Triclinic Sc4AsTeSe3 from first principles

Sc4AsTeSe3 was modelled from Sc4AsSe4 (I4/m) by replacing 25% of the Se by Te in an ordered pattern, then rearranging the Te and Se atoms into a pattern of space group P-1.

Method
r2SCAN: meta-GGA DFT, gave the structure
HSE06: hybrid DFT, at the r2SCAN geometry
PBEsol: plane-wave DFT, relaxed for itself

Computing times, on virtual CPUs of a shared AMD EPYC server
Method | k-points | One run
r2SCAN | 6×6×4 | 2.3 min on 4 CPUs
PBEsol | 6×6×4 | 2 min on 2 CPUs
r2SCAN+SOC | 6×6×4 | 2.1 min on 12 CPUs
HSE06 | 6×6×4 | 2.8 min on 16 CPUs
One run is the wall time to compute the 18-atom cell from scratch, at fixed geometry with those k-points, plus any analysis of its bands, orbitals and charges, which differs between methods.

HSE06 tends to make a metal's bands too wide and its moments too large, so a GGA is often nearer to measurement. The density of states is a broadened average over interpolated bands, and can be 20% or more from the value at the Fermi level itself. The k-mesh alone can make changes of about 3% in the density of states, so its trend here is hardly resolved.

Properties
Property | Method and value
Formation energy (eV/atom) | r2SCAN gives −1.707, PBEsol gives −1.505
Volume per atom (Å³) | r2SCAN gives 23.55, PBEsol gives 22.48
Density of states within 0.4 eV of E_F (states/eV per atom) | r2SCAN gives 0.36, HSE06 gives 0.28, PBEsol gives 0.32

It has no band gap in r2SCAN, and the states at the Fermi level are mainly Sc d. It has none in HSE06 either.

Stability
At 0 K, the machine-learned potential PET-OMAD-S finds no imaginary vibration in a supercell of 72 atoms.

Structure
Triclinic, P-1 (No. 2), with a = 6.736 Å, b = 6.788 Å, c = 10.279 Å, α = 71.7°, β = 72.1°, γ = 80.9°
Sc 2i (0.524, 0.076, 0.7956), 2i (0.012, 0.585, 0.3023), 2i (0.004, 0.185, 0.1145), 2i (0.482, 0.289, 0.4026)
As 2i (0.238, 0.245, 0.2594)
Te 2i (0.734, 0.553, 0.1431)
Se 2i (0.255, 0.053, 0.6519), 2i (0.244, 0.853, 0.0510), 2i (0.256, 0.643, 0.4512)